Relaxed structures: AlSb

In AlSb, one Al atom in 16 was replaced by Cd or Hg. All runs used one cell of 32 atoms, in which the atoms and the lattice relaxed.

AlSb (Pa-3), relaxed in r2SCAN (VASP):
{"group": "Pa-3", "cell": {"a": 7.566}, "sites": [["Al", "8c", 0.156, 0.656, 0.844], ["Sb", "8c", 0.1426, 0.1426, 0.1426]]}

AlSb (Pa-3), relaxed in LDA (CP2K):
{"group": "Pa-3", "cell": {"a": 7.452}, "sites": [["Al", "8c", 0.1559, 0.6559, 0.8441], ["Sb", "8c", 0.1416, 0.1416, 0.1416]]}

Cd substituting for Al in AlSb (Pa-3), 1 in 16, relaxed in r2SCAN (VASP):
{"group": "R3", "cell": {"a": 10.756, "c": 26.058}, "sites": [["Al", "3a", 0, 0, 0.3266], ["Al", "3a", 0, 0, 0.6721], ["Al", "3a", 0, 0, 0.8286], ["Al", "9b", 0.0381, 0.7689, 0.9426], ["Al", "9b", 0.0488, 0.7773, 0.4431], ["Al", "9b", 0.1061, 0.3957, 0.2238], ["Al", "9b", 0.1069, 0.3974, 0.7236], ["Cd", "3a", 0, 0, 0.1762], ["Sb", "3a", 0, 0, 0.0666], ["Sb", "3a", 0, 0, 0.4285], ["Sb", "3a", 0, 0, 0.5703], ["Sb", "3a", 0, 0, 0.9315], ["Sb", "9b", 0.0213, 0.7616, 0.6907], ["Sb", "9b", 0.023, 0.7524, 0.19], ["Sb", "9b", 0.0911, 0.4074, 0.4767], ["Sb", "9b", 0.0964, 0.4042, 0.9759]]}

Cd substituting for Al in AlSb (Pa-3), 1 in 16, relaxed in PBEsol (VASP):
{"group": "R3", "cell": {"a": 10.685, "c": 25.884}, "sites": [["Al", "3a", 0, 0, 0.3262], ["Al", "3a", 0, 0, 0.6719], ["Al", "3a", 0, 0, 0.8288], ["Al", "9b", 0.0379, 0.7687, 0.9425], ["Al", "9b", 0.0496, 0.7778, 0.4431], ["Al", "9b", 0.1059, 0.3958, 0.2239], ["Al", "9b", 0.1071, 0.3972, 0.7236], ["Cd", "3a", 0, 0, 0.1764], ["Sb", "3a", 0, 0, 0.0664], ["Sb", "3a", 0, 0, 0.4293], ["Sb", "3a", 0, 0, 0.5689], ["Sb", "3a", 0, 0, 0.9328], ["Sb", "9b", 0.0182, 0.7601, 0.6903], ["Sb", "9b", 0.0205, 0.7523, 0.1895], ["Sb", "9b", 0.0898, 0.4096, 0.4772], ["Sb", "9b", 0.095, 0.4053, 0.9763]]}

Cd substituting for Al in AlSb (Pa-3), 1 in 16, relaxed in LDA (CP2K):
{"group": "R3", "cell": {"a": 10.593, "c": 25.66}, "sites": [["Al", "3a", 0, 0, 0.3257], ["Al", "3a", 0, 0, 0.6719], ["Al", "3a", 0, 0, 0.8286], ["Al", "9b", 0.0378, 0.7688, 0.9426], ["Al", "9b", 0.0493, 0.7777, 0.443], ["Al", "9b", 0.1058, 0.3957, 0.2239], ["Al", "9b", 0.107, 0.3974, 0.7238], ["Cd", "3a", 0, 0, 0.177], ["Sb", "3a", 0, 0, 0.067], ["Sb", "3a", 0, 0, 0.4285], ["Sb", "3a", 0, 0, 0.5693], ["Sb", "3a", 0, 0, 0.9321], ["Sb", "9b", 0.0198, 0.7609, 0.6904], ["Sb", "9b", 0.0218, 0.7522, 0.1898], ["Sb", "9b", 0.0904, 0.4086, 0.4771], ["Sb", "9b", 0.0956, 0.4045, 0.9761]]}

Hg substituting for Al in AlSb (Pa-3), 1 in 16, relaxed in r2SCAN (VASP):
{"group": "R3", "cell": {"a": 10.755, "c": 26.05}, "sites": [["Al", "3a", 0, 0, 0.3257], ["Al", "3a", 0, 0, 0.6719], ["Al", "3a", 0, 0, 0.8291], ["Al", "9b", 0.0385, 0.769, 0.9427], ["Al", "9b", 0.0487, 0.7774, 0.4426], ["Al", "9b", 0.1059, 0.3958, 0.2239], ["Al", "9b", 0.1065, 0.3973, 0.7238], ["Hg", "3a", 0, 0, 0.1774], ["Sb", "3a", 0, 0, 0.0667], ["Sb", "3a", 0, 0, 0.4278], ["Sb", "3a", 0, 0, 0.5701], ["Sb", "3a", 0, 0, 0.9323], ["Sb", "9b", 0.0219, 0.762, 0.6906], ["Sb", "9b", 0.0236, 0.7526, 0.1899], ["Sb", "9b", 0.0916, 0.4075, 0.4769], ["Sb", "9b", 0.0961, 0.4042, 0.9759]]}

Hg substituting for Al in AlSb (Pa-3), 1 in 16, relaxed in PBEsol (VASP):
{"group": "R3", "cell": {"a": 10.686, "c": 25.872}, "sites": [["Al", "3a", 0, 0, 0.3247], ["Al", "3a", 0, 0, 0.6715], ["Al", "3a", 0, 0, 0.8295], ["Al", "9b", 0.0384, 0.7689, 0.9426], ["Al", "9b", 0.0496, 0.778, 0.4426], ["Al", "9b", 0.1056, 0.396, 0.224], ["Al", "9b", 0.1068, 0.3972, 0.7239], ["Hg", "3a", 0, 0, 0.1778], ["Sb", "3a", 0, 0, 0.0668], ["Sb", "3a", 0, 0, 0.4281], ["Sb", "3a", 0, 0, 0.5685], ["Sb", "3a", 0, 0, 0.9338], ["Sb", "9b", 0.0189, 0.7607, 0.6902], ["Sb", "9b", 0.0212, 0.7523, 0.1894], ["Sb", "9b", 0.0905, 0.4098, 0.4774], ["Sb", "9b", 0.0945, 0.4052, 0.9764]]}

Hg substituting for Al in AlSb (Pa-3), 1 in 16, relaxed in LDA (CP2K):
{"group": "R3", "cell": {"a": 10.594, "c": 25.64}, "sites": [["Al", "3a", 0, 0, 0.3239], ["Al", "3a", 0, 0, 0.6715], ["Al", "3a", 0, 0, 0.8293], ["Al", "9b", 0.0382, 0.7691, 0.9427], ["Al", "9b", 0.0495, 0.7781, 0.4424], ["Al", "9b", 0.1055, 0.3961, 0.224], ["Al", "9b", 0.1068, 0.3975, 0.724], ["Hg", "3a", 0, 0, 0.179], ["Sb", "3a", 0, 0, 0.0678], ["Sb", "3a", 0, 0, 0.4272], ["Sb", "3a", 0, 0, 0.5689], ["Sb", "3a", 0, 0, 0.933], ["Sb", "9b", 0.0205, 0.7615, 0.6903], ["Sb", "9b", 0.0226, 0.7519, 0.1897], ["Sb", "9b", 0.091, 0.4087, 0.4772], ["Sb", "9b", 0.0951, 0.4043, 0.9762]]}
